Relaxed structures: MgZnTe2

The amount of As in MgZnTe2 was varied, by putting it in place of one Te atom (site 5 of 6) in cells of 36 and 12 atoms. In each cell the atoms and the lattice relaxed.

MgZnTe2 (P3m1), relaxed in WC (GPAW):
{"group": "P3m1", "cell": {"a": 4.391, "c": 21.897}, "sites": [["Mg", "1a", 0, 0, 0.1742], ["Mg", "1c", "2/3", "1/3", 0.6658], ["Mg", "1c", "2/3", "1/3", 0.9992], ["Te", "1a", 0, 0, 0.3019], ["Te", "1a", 0, 0, 0.6181], ["Te", "1a", 0, 0, 0.9516], ["Te", "1c", "2/3", "1/3", 0.1262], ["Te", "1c", "2/3", "1/3", 0.4604], ["Te", "1c", "2/3", "1/3", 0.7935], ["Zn", "1a", 0, 0, 0.498], ["Zn", "1a", 0, 0, 0.8316], ["Zn", "1c", "2/3", "1/3", 0.3401]]}

As substituting for Te (site 5 of 6) in MgZnTe2 (P3m1), 5.56% As, spin-polarized, relaxed in PBEsol (VASP):
{"group": "P31m", "cell": {"a": 7.566, "c": 21.93}, "sites": [["As", "1a", 0, 0, 0.0498], ["Mg", "1a", 0, 0, 0.8265], ["Mg", "2b", "1/3", "2/3", 0.8279], ["Mg", "3c", 0, 0.3102, 0.0033], ["Mg", "3c", 0, 0.3328, 0.3323], ["Te", "1a", 0, 0, 0.3819], ["Te", "1a", 0, 0, 0.6989], ["Te", "2b", "1/3", "2/3", 0.0474], ["Te", "2b", "1/3", "2/3", 0.3814], ["Te", "2b", "1/3", "2/3", 0.6998], ["Te", "3c", 0, 0.3306, 0.2053], ["Te", "3c", 0, 0.3324, 0.8759], ["Te", "3c", 0, 0.3337, 0.5401], ["Zn", "1a", 0, 0, 0.1581], ["Zn", "1a", 0, 0, 0.5016], ["Zn", "2b", "1/3", "2/3", 0.1669], ["Zn", "2b", "1/3", "2/3", 0.5011], ["Zn", "3c", 0, 0.334, 0.6605]]}

As substituting for Te (site 5 of 6) in MgZnTe2 (P3m1), 16.7% As, spin-polarized, relaxed in PBEsol (VASP) (doubtful):
12
Lattice="4.32 0 0 -2.16 3.7412 0 0 0 21.9416" pbc="T T T"
Te 2.16 1.247 2.654
Mg 0 0 3.753
Te 0 0 6.566
Zn 2.16 1.247 7.445
Te 2.16 1.247 10.083
Zn 0 0 10.962
Te 0 0 13.58
Mg 2.16 1.247 14.708
Te 2.16 1.247 17.483
Zn 0 0 18.469
As 0 0 20.849
Mg 2.16 1.247 21.787

As substituting for Te (site 5 of 6) in MgZnTe2 (P3m1), 16.7% As, spin-polarized, relaxed in WC (GPAW):
12
Lattice="4.3062 0 0 -2.1531 3.7293 0 0 0 21.9841" pbc="T T T"
Te 2.153 1.243 2.664
Mg 0 0 3.777
Te 0 0 6.585
Zn 2.153 1.243 7.467
Te 2.153 1.243 10.096
Zn 0 0 10.979
Te 0 0 13.588
Mg 2.153 1.243 14.733
Te 2.153 1.243 17.506
Zn 0 0 18.504
As 0 0 20.882
Mg 2.153 1.243 21.846
